Relaxed structures: ZrNi2Si2

In ZrNi2Si2, every Zr atom was replaced by Ca, Sc or Hf. Each began in the structure of ZrNi2Si2, and the atoms and the lattice relaxed within its symmetry.

ScNi2Si2 (I4/mmm), relaxed in LDA (GPAW):
{"group": "I4/mmm", "cell": {"a": 3.739, "c": 9.444}, "sites": [["Ni", "4d", 0, 0.5, 0.25], ["Sc", "2a", 0, 0, 0], ["Si", "4e", 0, 0, 0.3787]]}
